Relaxed structures: MnCoSi2

In MnCoSi2, a fraction x of the Mn atoms was replaced by Fe. Every composition used one cell of 12 atoms with 3 of these sites, and the atoms and the lattice relaxed.

MnCoSi2 (P4/mmm), relaxed in PBEsol (our DFT code):
{"group": "P4/mmm", "cell": {"a": 3.852, "c": 2.797}, "sites": [["Co", "1c", 0.5, 0.5, 0], ["Mn", "1a", 0, 0, 0], ["Si", "2e", 0, 0.5, 0.5]]}

MnCoSi2 (started in P4/mmm), relaxed in optPBE-vdW (VASP):
{"group": "C2/m", "cell": {"a": 5.531, "b": 5.53, "c": 2.841, "beta": 90.02}, "sites": [["Co", "2b", 0, 0.5, 0], ["Mn", "2a", 0, 0, 0], ["Si", "4f", 0.25, 0.25, 0.5]]}

MnCoSi2 (started in P4/mmm), relaxed in HSE06 (our DFT code):
{"group": "C2/m", "cell": {"a": 5.41, "b": 5.41, "c": 2.779, "beta": 90.07}, "sites": [["Co", "2b", 0, 0.5, 0], ["Mn", "2a", 0, 0, 0], ["Si", "4f", 0.25, 0.25, 0.5]]}

Mn2FeCo3Si6 (C2/m), relaxed in optPBE-vdW (VASP):
{"group": "C2/m", "cell": {"a": 7.916, "b": 5.529, "c": 6.211, "beta": 107.06}, "sites": [["Co", "2b", 0, 0.5, 0], ["Co", "4i", 0.1662, 0, 0.6661], ["Fe", "2a", 0, 0, 0], ["Mn", "4i", 0.1686, 0.5, 0.671], ["Si", "4e", 0.25, 0.25, 0], ["Si", "8j", 0.0832, 0.2511, 0.3339]]}

Mn2FeCo3Si6 (C2/m), relaxed in r2SCAN (our DFT code):
{"group": "C2/m", "cell": {"a": 7.793, "b": 5.428, "c": 6.104, "beta": 106.85}, "sites": [["Co", "2b", 0, 0.5, 0], ["Co", "4i", 0.166, 0, 0.667], ["Fe", "2a", 0, 0, 0], ["Mn", "4i", 0.1687, 0.5, 0.6703], ["Si", "4e", 0.25, 0.25, 0], ["Si", "8j", 0.0832, 0.2511, 0.334]]}

Mn2FeCo3Si6 (C2/m), relaxed in HSE06 (our DFT code):
{"group": "C2/m", "cell": {"a": 7.759, "b": 5.39, "c": 6.066, "beta": 106.59}, "sites": [["Co", "2b", 0, 0.5, 0], ["Co", "4i", 0.1653, 0, 0.6681], ["Fe", "2a", 0, 0, 0], ["Mn", "4i", 0.1692, 0.5, 0.6704], ["Si", "4e", 0.25, 0.25, 0], ["Si", "8j", 0.0837, 0.2516, 0.3347]]}

MnFe2Co3Si6 (C2/m), spin-polarized, relaxed in r2SCAN (our DFT code) (doubtful):
{"group": "C2/m", "cell": {"a": 7.781, "b": 5.487, "c": 6.145, "beta": 108.54}, "sites": [["Co", "2b", 0, 0.5, 0], ["Co", "4i", 0.166, 0, 0.6691], ["Fe", "4i", 0.1671, 0.5, 0.6633], ["Mn", "2a", 0, 0, 0], ["Si", "4e", 0.25, 0.25, 0], ["Si", "8j", 0.0835, 0.2505, 0.3342]]}

FeCoSi2 (C2/m), spin-polarized, relaxed in PBEsol (our DFT code):
{"group": "C2/m", "cell": {"a": 5.483, "b": 5.483, "c": 2.752, "beta": 90.02}, "sites": [["Co", "2b", 0, 0.5, 0], ["Fe", "2a", 0, 0, 0], ["Si", "4f", 0.25, 0.25, 0.5]]}

FeCoSi2 (C2/m), spin-polarized, relaxed in optPBE-vdW (VASP):
{"group": "C2/m", "cell": {"a": 5.581, "b": 5.58, "c": 2.785, "beta": 90.08}, "sites": [["Co", "2b", 0, 0.5, 0], ["Fe", "2a", 0, 0, 0], ["Si", "4f", 0.25, 0.25, 0.5]]}
